Computed properties of Mg4S2SeTe (Imma)

Mg4S2SeTe was modelled from Pb4S2SeTe (Cmmm; itself made from Pb2STe by substitution) by replacing Pb by Mg, then rearranging the S and Se atoms into a pattern of space group Imma.

Method
We optimised the atoms and lattice with plane-wave PBEsol in VASP, keeping the symmetry. We then ran the hybrid HSE06@PBE (GPAW) on the result. For comparison we relaxed it with the machine-learned potential PET-OMat-S.

Computing times, on virtual CPUs of a shared server
Method | k-points | One run
PBEsol (VASP) | 5×5×5 | not given
LAK (VASP) | 5×5×5 | not given
HSE06@PBE (GPAW) | 3×3×3 | 4.7 min on 6 CPUs
PET-OMat-S | n/a | under 1 s on 1 CPU
One run is the wall time to compute the 16-atom cell from scratch, at fixed geometry with those k-points, plus any analysis of its bands, orbitals and charges, which differs between methods.

Spin-orbit coupling is left out of the properties listed below, though the crystal holds Te. The formation energy's elemental references include the S8 molecule.

Structure
{"space_group": "Imma (No. 74)", "abc_angstrom": [7.697, 10.88, 7.702], "angles": [90, 90, 90], "sites": [["S", "4a", 0, 0, 0], ["Se", "4b", 0, 0, 0.5], ["S", "4c", 0.25, 0.25, 0.25], ["Te", "4d", 0.25, 0.25, 0.75], ["Mg", "4e", 0, 0.25, 0.0175], ["Mg", "4e", 0, 0.25, 0.4812], ["Mg", "8g", 0.25, 0.0087, 0.25]]}

Properties
Property | Method and value
Band gap (eV) | PBEsol gives 0.74, HSE06@PBE gives 1.52
Formation energy (eV/atom) | PBEsol gives −1.201, PET-OMat-S gives −1.161
Volume per atom (Å³) | PBEsol gives 20.15, PET-OMat-S gives 20.81
Bulk modulus (GPa) | PET-OMat-S gives 60

In PBEsol the gap is direct in this ordered cell; the valence edge is mainly Te p; the conduction edge is mainly Mg s.

Stability
At 0 K, PBEsol finds no imaginary vibration at the zone centre. In PBEsol another ordering, of space group P2/m, lies 4 meV/atom lower.